Relaxed structures: LaCu2F8

One point defect at a time was put into LaCu2F8: Cu vacancy; Xe interstitial. The perfect cell has 33 atoms. Its lattice was held, and the atoms relaxed.

LaCu2F8 (I422), spin-polarized, relaxed in PBEsol:
{"group": "I422", "cell": {"a": 5.512, "c": 10.603}, "sites": [["Cu", "4d", 0, 0.5, 0.25], ["F", "16k", 0.1549, 0.3225, 0.8695], ["La", "2a", 0, 0, 0]]}

LaCu2F8 (I422), spin-polarized, relaxed in r2SCAN:
{"group": "I422", "cell": {"a": 5.468, "c": 10.729}, "sites": [["Cu", "4d", 0, 0.5, 0.25], ["F", "16k", 0.1583, 0.3232, 0.868], ["La", "2a", 0, 0, 0]]}

A neutral Cu vacancy in LaCu2F8 (I422), 33-atom cell, spin-polarized, relaxed in PBEsol:
{"group": "F222", "cell": {"a": 7.795, "b": 10.603, "c": 23.385}, "sites": [["Cu", "4c", 0.25, 0.25, 0.25], ["Cu", "8h", 0.25, 0.25, 0.0848], ["Cu", "8h", 0.25, 0.25, 0.5883], ["F", "16k", 0.0638, 0.1523, 0.5834], ["F", "16k", 0.0916, 0.1327, 0.2507], ["F", "16k", 0.1088, 0.1169, 0.9207], ["F", "16k", 0.2187, 0.1244, 0.6806], ["F", "16k", 0.2336, 0.133, 0.0302], ["F", "16k", 0.2472, 0.1327, 0.1383], ["La", "4a", 0, 0, 0], ["La", "8g", 0, 0, 0.331]]}

A neutral Xe interstitial in LaCu2F8 (I422), 33-atom cell, spin-polarized, relaxed in PBEsol:
34
Lattice="-2.7559 2.7561 5.3013 2.7559 -2.7561 5.3013 5.5118 11.0242 0" pbc="T T T"
La 5.444 10.908 0.029
F 2.411 5.971 0.858
F 4.653 7.3 1.303
F 3.883 10.227 1.619
F 1.491 0.764 1.686
F 0.653 3.98 1.726
Cu -0.227 2.587 2.511
Cu 2.915 5.615 2.542
Cu 5.536 8.194 2.585
F 1.862 6.969 3.153
F -1.373 1.442 3.348
F 4.534 7.35 3.822
F 6.484 9.03 3.869
F 0.683 2.919 4.022
F 2.285 0.636 4.089
F 3.035 4.876 4.178
F 3.79 10.026 4.227
La 2.762 2.675 5.223
Xe 0.116 5.618 5.246
La 2.831 8.237 5.299
F 1.905 -0.807 6.242
F 3.825 6.345 6.276
F 0.701 1.881 6.374
F 3.686 11.891 6.645
F 2.286 4.144 6.898
F 4.384 8.969 6.938
F 1.586 7.362 7.291
Cu 3.03 5.623 7.785
Cu -0.039 2.508 7.885
Cu 5.509 8.196 8.249
F 0.902 1.268 8.833
F 4.127 6.666 8.902
F 1.739 5.268 9.067
F 4.517 9.142 9.539
